Relaxed structures: Ga4NAs2Sb

In Ga4NAs2Sb, a fraction x of the As atoms was replaced by P. Every composition used one cell of 16 atoms with 4 of these sites, and the atoms and the lattice relaxed.

Ga4NAs2Sb (Fmm2), relaxed in HSE06 (VASP):
{"group": "Fmm2", "cell": {"a": 7.815, "b": 7.817, "c": 10.718}, "sites": [["As", "8b", 0.25, 0.25, 0.25], ["Ga", "8c", 0, 0.2011, 0.3844], ["Ga", "8d", 0.2012, 0, 0.6156], ["N", "4a", 0, 0, 0.5], ["Sb", "4a", 0, 0, 0]]}

Ga4NAs2Sb (Fmm2), relaxed in PBEsol (VASP):
{"group": "Fmm2", "cell": {"a": 7.805, "b": 7.81, "c": 10.649}, "sites": [["As", "8b", 0.25, 0.25, 0.25], ["Ga", "8c", 0, 0.2006, 0.3843], ["Ga", "8d", 0.2005, 0, 0.6157], ["N", "4a", 0, 0, 0.5], ["Sb", "4a", 0, 0, 0]]}

Ga4NAs2Sb (Fmm2), relaxed in r2SCAN (VASP):
{"group": "Fmm2", "cell": {"a": 7.813, "b": 7.817, "c": 10.719}, "sites": [["As", "8b", 0.25, 0.25, 0.25], ["Ga", "8c", 0, 0.2017, 0.3841], ["Ga", "8d", 0.2016, 0, 0.6159], ["N", "4a", 0, 0, 0.5], ["Sb", "4a", 0, 0, 0]]}

Ga8N2As3PSb2 (C2), relaxed in PBEsol (VASP):
{"group": "C2", "cell": {"a": 7.764, "b": 10.592, "c": 7.769, "beta": 90.0}, "sites": [["As", "2a", 0, 0.5003, 0], ["As", "2b", 0, 0.5001, 0.5], ["As", "2b", 0, 0.9998, 0.5], ["Ga", "4c", 0.0487, 0.868, 0.2429], ["Ga", "4c", 0.0496, 0.3658, 0.7506], ["Ga", "4c", 0.2441, 0.131, 0.9535], ["Ga", "4c", 0.2492, 0.6352, 0.4482], ["N", "4c", 0.2497, 0.75, 0.2455], ["P", "2a", 0, 0.9999, 0], ["Sb", "4c", 0.2499, 0.25, 0.2509]]}

Ga8N2As3PSb2 (C2), relaxed in r2SCAN (VASP):
{"group": "C2", "cell": {"a": 7.772, "b": 10.666, "c": 7.777, "beta": 90.01}, "sites": [["As", "2a", 0, 0.5002, 0], ["As", "2b", 0, 0.5001, 0.5], ["As", "2b", 0, 0.9999, 0.5], ["Ga", "4c", 0.0477, 0.8681, 0.2432], ["Ga", "4c", 0.0482, 0.366, 0.7505], ["Ga", "4c", 0.2443, 0.131, 0.9539], ["Ga", "4c", 0.2493, 0.635, 0.4497], ["N", "4c", 0.2499, 0.75, 0.2461], ["P", "2a", 0, 0.9999, 0], ["Sb", "4c", 0.25, 0.7499, 0.7497]]}

Ga4NAsPSb (C2), relaxed in HSE06 (VASP):
{"group": "C2", "cell": {"a": 7.734, "b": 10.595, "c": 5.47, "beta": 134.99}, "sites": [["As", "2b", 0, 0.75, 0.5], ["Ga", "4c", 0.1955, 0.3822, 0.9875], ["Ga", "4c", 0.2079, 0.6178, 0.4034], ["N", "2a", 0, 0.5, 0], ["P", "2b", 0, 0.25, 0.5], ["Sb", "2a", 0, 0.0001, 0]]}

Ga4NAsPSb (C2), relaxed in PBEsol (VASP):
{"group": "C2", "cell": {"a": 7.722, "b": 10.533, "c": 5.462, "beta": 134.98}, "sites": [["As", "2b", 0, 0.75, 0.5], ["Ga", "4c", 0.1945, 0.3819, 0.4023], ["Ga", "4c", 0.2077, 0.6181, 0.0133], ["N", "2a", 0, 0.5, 0], ["P", "2b", 0, 0.25, 0.5], ["Sb", "2a", 0, 0, 0]]}

Ga4NAsPSb (C2), relaxed in r2SCAN (VASP):
{"group": "C2", "cell": {"a": 7.731, "b": 10.611, "c": 5.469, "beta": 134.98}, "sites": [["As", "2b", 0, 0.75, 0.5], ["Ga", "4c", 0.1959, 0.3819, 0.4041], ["Ga", "4c", 0.2087, 0.6182, 0.0127], ["N", "2a", 0, 0.5001, 0], ["P", "2b", 0, 0.25, 0.5], ["Sb", "2a", 0, 0.9999, 0]]}

Ga8N2AsP3Sb2 (C2), relaxed in PBEsol (VASP):
{"group": "C2", "cell": {"a": 7.682, "b": 10.482, "c": 7.686, "beta": 90.0}, "sites": [["As", "2a", 0, 0.4999, 0], ["Ga", "4c", 0.0482, 0.1297, 0.7496], ["Ga", "4c", 0.0489, 0.6319, 0.2571], ["Ga", "4c", 0.244, 0.8672, 0.051], ["Ga", "4c", 0.2493, 0.3713, 0.5461], ["N", "4c", 0.2498, 0.25, 0.7458], ["P", "2a", 0, 0.0001, 0], ["P", "2b", 0, 0.0001, 0.5], ["P", "2b", 0, 0.4998, 0.5], ["Sb", "4c", 0.2499, 0.75, 0.7508]]}

Ga4NP2Sb (Fmm2), relaxed in PBEsol (VASP):
{"group": "Fmm2", "cell": {"a": 7.641, "b": 7.644, "c": 10.429}, "sites": [["Ga", "8c", 0, 0.2017, 0.3796], ["Ga", "8d", 0.2017, 0, 0.6204], ["N", "4a", 0, 0, 0.5], ["P", "8b", 0.25, 0.25, 0.25], ["Sb", "4a", 0, 0, 0]]}

Ga4NP2Sb (Fmm2), relaxed in r2SCAN (VASP):
{"group": "Fmm2", "cell": {"a": 7.655, "b": 7.655, "c": 10.509}, "sites": [["Ga", "8c", 0, 0.2029, 0.3796], ["Ga", "8d", 0.2027, 0, 0.6203], ["N", "4a", 0, 0, 0.5], ["P", "8b", 0.25, 0.25, 0.25], ["Sb", "4a", 0, 0, 0.0001]]}
